Relaxed structures: Zr5Si3

In Zr5Si3, one Si atom in 12 was replaced by Co, Zn or In. All runs used one cell of 32 atoms, in which the atoms and the lattice relaxed.

Zr5Si3 (P63/mcm), relaxed in HSE03:
{"group": "P6_3/mcm", "cell": {"a": 7.97, "c": 5.559}, "sites": [["Si", "6g", 0, 0.3892, 0.75], ["Zr", "4d", "1/3", "2/3", 0], ["Zr", "6g", 0, 0.2544, 0.25]]}

Co substituting for Si in Zr5Si3 (P63/mcm), 1 in 12, relaxed in r2SCAN:
{"group": "Amm2", "cell": {"a": 11.176, "b": 13.776, "c": 7.988}, "sites": [["Co", "2a", 0, 0, 0.6141], ["Si", "2b", 0.5, 0, 0.6116], ["Si", "4c", 0.2451, 0, 0.3903], ["Si", "4d", 0, 0.1943, 0.1931], ["Si", "4e", 0.5, 0.1945, 0.1937], ["Si", "8f", 0.2498, 0.1945, 0.8064], ["Zr", "2a", 0, 0, 0.2512], ["Zr", "2b", 0.5, 0, 0.2517], ["Zr", "4c", 0.2485, 0, 0.7466], ["Zr", "4d", 0, 0.1215, 0.8701], ["Zr", "4e", 0.5, 0.1269, 0.8737], ["Zr", "8f", 0.1245, 0.1647, 0.5015], ["Zr", "8f", 0.2523, 0.1251, 0.1269], ["Zr", "8f", 0.3746, 0.1659, 0.4993]]}

Co substituting for Si in Zr5Si3 (P63/mcm), 1 in 12, relaxed in PBEsol:
{"group": "Amm2", "cell": {"a": 11.04, "b": 13.669, "c": 7.92}, "sites": [["Co", "2a", 0, 0, 0.6088], ["Si", "2b", 0.5, 0, 0.6101], ["Si", "4c", 0.2459, 0, 0.3912], ["Si", "4d", 0, 0.1953, 0.1938], ["Si", "4e", 0.5, 0.1949, 0.1943], ["Si", "8f", 0.249, 0.1951, 0.806], ["Zr", "2a", 0, 0, 0.2493], ["Zr", "2b", 0.5, 0, 0.251], ["Zr", "4c", 0.2497, 0, 0.748], ["Zr", "4d", 0, 0.1213, 0.8715], ["Zr", "4e", 0.5, 0.1267, 0.8739], ["Zr", "8f", 0.1243, 0.1642, 0.5018], ["Zr", "8f", 0.2518, 0.1249, 0.1266], ["Zr", "8f", 0.3743, 0.1661, 0.4995]]}

Co substituting for Si in Zr5Si3 (P63/mcm), 1 in 12, relaxed in HSE03:
{"group": "Amm2", "cell": {"a": 11.156, "b": 13.722, "c": 7.966}, "sites": [["Co", "2a", 0, 0, 0.6234], ["Si", "2b", 0.5, 0, 0.6109], ["Si", "4c", 0.2462, 0, 0.3896], ["Si", "4d", 0, 0.195, 0.1933], ["Si", "4e", 0.5, 0.1947, 0.1939], ["Si", "8f", 0.2495, 0.1948, 0.806], ["Zr", "2a", 0, 0, 0.2484], ["Zr", "2b", 0.5, 0, 0.2516], ["Zr", "4c", 0.2489, 0, 0.7471], ["Zr", "4d", 0, 0.1205, 0.8699], ["Zr", "4e", 0.5, 0.1266, 0.874], ["Zr", "8f", 0.1244, 0.164, 0.5008], ["Zr", "8f", 0.2527, 0.125, 0.1264], ["Zr", "8f", 0.3746, 0.1662, 0.4994]]}

Co substituting for Si in Zr5Si3 (P63/mcm), 1 in 12, relaxed in HSE06:
{"group": "Amm2", "cell": {"a": 11.152, "b": 13.711, "c": 7.964}, "sites": [["Co", "2a", 0, 0, 0.6243], ["Si", "2b", 0.5, 0, 0.6109], ["Si", "4c", 0.2463, 0, 0.3894], ["Si", "4d", 0, 0.195, 0.1934], ["Si", "4e", 0.5, 0.1947, 0.1938], ["Si", "8f", 0.2495, 0.1948, 0.806], ["Zr", "2a", 0, 0, 0.2479], ["Zr", "2b", 0.5, 0, 0.2516], ["Zr", "4c", 0.2489, 0, 0.747], ["Zr", "4d", 0, 0.1204, 0.8699], ["Zr", "4e", 0.5, 0.1266, 0.874], ["Zr", "8f", 0.1244, 0.1638, 0.5008], ["Zr", "8f", 0.2529, 0.1249, 0.1264], ["Zr", "8f", 0.3746, 0.1662, 0.4994]]}

Zn substituting for Si in Zr5Si3 (P63/mcm), 1 in 12, relaxed in r2SCAN:
{"group": "Amm2", "cell": {"a": 11.184, "b": 13.841, "c": 8.004}, "sites": [["Si", "2b", 0.5, 0, 0.6117], ["Si", "4c", 0.2474, 0, 0.3894], ["Si", "4d", 0, 0.1946, 0.1944], ["Si", "4e", 0.5, 0.1942, 0.1942], ["Si", "8f", 0.2497, 0.1938, 0.8055], ["Zn", "2a", 0, 0, 0.6101], ["Zr", "2a", 0, 0, 0.2492], ["Zr", "2b", 0.5, 0, 0.2544], ["Zr", "4c", 0.2535, 0, 0.7483], ["Zr", "4d", 0, 0.1266, 0.8755], ["Zr", "4e", 0.5, 0.1276, 0.8729], ["Zr", "8f", 0.1259, 0.1674, 0.499], ["Zr", "8f", 0.2519, 0.1268, 0.1271], ["Zr", "8f", 0.3756, 0.1666, 0.4998]]}

Zn substituting for Si in Zr5Si3 (P63/mcm), 1 in 12, relaxed in PBEsol:
{"group": "Amm2", "cell": {"a": 11.055, "b": 13.731, "c": 7.94}, "sites": [["Si", "2b", 0.5, 0, 0.6103], ["Si", "4c", 0.2478, 0, 0.3903], ["Si", "4d", 0, 0.1953, 0.195], ["Si", "4e", 0.5, 0.1948, 0.1948], ["Si", "8f", 0.2495, 0.1945, 0.805], ["Zn", "2a", 0, 0, 0.6096], ["Zr", "2a", 0, 0, 0.2475], ["Zr", "2b", 0.5, 0, 0.253], ["Zr", "4c", 0.2533, 0, 0.7494], ["Zr", "4d", 0, 0.1262, 0.8762], ["Zr", "4e", 0.5, 0.127, 0.8735], ["Zr", "8f", 0.1257, 0.1671, 0.4991], ["Zr", "8f", 0.2516, 0.1262, 0.1265], ["Zr", "8f", 0.3754, 0.1666, 0.4998]]}

Zn substituting for Si in Zr5Si3 (P63/mcm), 1 in 12, relaxed in HSE03:
{"group": "Amm2", "cell": {"a": 11.164, "b": 13.802, "c": 7.982}, "sites": [["Si", "2b", 0.5, 0, 0.6113], ["Si", "4c", 0.2472, 0, 0.3899], ["Si", "4d", 0, 0.1949, 0.1947], ["Si", "4e", 0.5, 0.1945, 0.1945], ["Si", "8f", 0.2498, 0.194, 0.8052], ["Zn", "2a", 0, 0, 0.6097], ["Zr", "2a", 0, 0, 0.2484], ["Zr", "2b", 0.5, 0, 0.2541], ["Zr", "4c", 0.2541, 0, 0.7489], ["Zr", "4d", 0, 0.1266, 0.8762], ["Zr", "4e", 0.5, 0.1275, 0.8731], ["Zr", "8f", 0.1262, 0.1677, 0.4987], ["Zr", "8f", 0.2522, 0.1266, 0.1269], ["Zr", "8f", 0.3758, 0.1666, 0.4998]]}

Zn substituting for Si in Zr5Si3 (P63/mcm), 1 in 12, relaxed in HSE06:
{"group": "Amm2", "cell": {"a": 11.157, "b": 13.794, "c": 7.978}, "sites": [["Si", "2a", 0, 0, 0.6113], ["Si", "4c", 0.2528, 0, 0.3899], ["Si", "4d", 0, 0.1945, 0.1945], ["Si", "4e", 0.5, 0.1949, 0.1947], ["Si", "8f", 0.2502, 0.1941, 0.8051], ["Zn", "2b", 0.5, 0, 0.6097], ["Zr", "2a", 0, 0, 0.2543], ["Zr", "2b", 0.5, 0, 0.2485], ["Zr", "4c", 0.2458, 0, 0.7488], ["Zr", "4d", 0, 0.1276, 0.873], ["Zr", "4e", 0.5, 0.1265, 0.8762], ["Zr", "8f", 0.1242, 0.1666, 0.4998], ["Zr", "8f", 0.2477, 0.1266, 0.1269], ["Zr", "8f", 0.3738, 0.1677, 0.4986]]}

In substituting for Si in Zr5Si3 (P63/mcm), 1 in 12, relaxed in r2SCAN:
{"group": "Amm2", "cell": {"a": 11.205, "b": 13.951, "c": 8.021}, "sites": [["In", "2b", 0.5, 0, 0.6074], ["Si", "2a", 0, 0, 0.6115], ["Si", "4c", 0.2534, 0, 0.3904], ["Si", "4d", 0, 0.194, 0.194], ["Si", "4e", 0.5, 0.1945, 0.1962], ["Si", "8f", 0.2484, 0.1933, 0.8053], ["Zr", "2a", 0, 0, 0.2535], ["Zr", "2b", 0.5, 0, 0.2406], ["Zr", "4c", 0.2425, 0, 0.7496], ["Zr", "4d", 0, 0.1281, 0.8724], ["Zr", "4e", 0.5, 0.1311, 0.8789], ["Zr", "8f", 0.1238, 0.1664, 0.4996], ["Zr", "8f", 0.248, 0.1275, 0.1282], ["Zr", "8f", 0.3722, 0.1713, 0.4979]]}

In substituting for Si in Zr5Si3 (P63/mcm), 1 in 12, relaxed in PBEsol:
{"group": "Amm2", "cell": {"a": 11.075, "b": 13.84, "c": 7.956}, "sites": [["In", "2b", 0.5, 0, 0.6066], ["Si", "2a", 0, 0, 0.6104], ["Si", "4c", 0.2532, 0, 0.3913], ["Si", "4d", 0, 0.1946, 0.1944], ["Si", "4e", 0.5, 0.195, 0.1969], ["Si", "8f", 0.2485, 0.1938, 0.8048], ["Zr", "2a", 0, 0, 0.2524], ["Zr", "2b", 0.5, 0, 0.2392], ["Zr", "4c", 0.2427, 0, 0.7507], ["Zr", "4d", 0, 0.1276, 0.8728], ["Zr", "4e", 0.5, 0.1305, 0.8794], ["Zr", "8f", 0.1239, 0.1664, 0.4996], ["Zr", "8f", 0.2481, 0.127, 0.1277], ["Zr", "8f", 0.3724, 0.1713, 0.498]]}

In substituting for Si in Zr5Si3 (P63/mcm), 1 in 12, relaxed in HSE03:
{"group": "Amm2", "cell": {"a": 11.176, "b": 13.908, "c": 7.998}, "sites": [["In", "2b", 0.5, 0, 0.6073], ["Si", "2a", 0, 0, 0.6112], ["Si", "4c", 0.2534, 0, 0.3907], ["Si", "4d", 0, 0.1943, 0.1943], ["Si", "4e", 0.5, 0.1948, 0.1965], ["Si", "8f", 0.2485, 0.1936, 0.805], ["Zr", "2a", 0, 0, 0.2534], ["Zr", "2b", 0.5, 0, 0.2407], ["Zr", "4c", 0.2425, 0, 0.7496], ["Zr", "4d", 0, 0.128, 0.8725], ["Zr", "4e", 0.5, 0.1309, 0.8793], ["Zr", "8f", 0.1238, 0.1664, 0.4996], ["Zr", "8f", 0.2479, 0.1274, 0.1281], ["Zr", "8f", 0.3722, 0.1714, 0.4978]]}

In substituting for Si in Zr5Si3 (P63/mcm), 1 in 12, relaxed in HSE06:
{"group": "Amm2", "cell": {"a": 11.167, "b": 13.899, "c": 7.995}, "sites": [["In", "2b", 0.5, 0, 0.6073], ["Si", "2a", 0, 0, 0.6112], ["Si", "4c", 0.2533, 0, 0.3907], ["Si", "4d", 0, 0.1943, 0.1943], ["Si", "4e", 0.5, 0.1948, 0.1965], ["Si", "8f", 0.2485, 0.1936, 0.8049], ["Zr", "2a", 0, 0, 0.2535], ["Zr", "2b", 0.5, 0, 0.241], ["Zr", "4c", 0.2425, 0, 0.7495], ["Zr", "4d", 0, 0.128, 0.8725], ["Zr", "4e", 0.5, 0.1308, 0.8792], ["Zr", "8f", 0.1237, 0.1665, 0.4996], ["Zr", "8f", 0.2479, 0.1274, 0.1281], ["Zr", "8f", 0.3722, 0.1714, 0.4978]]}
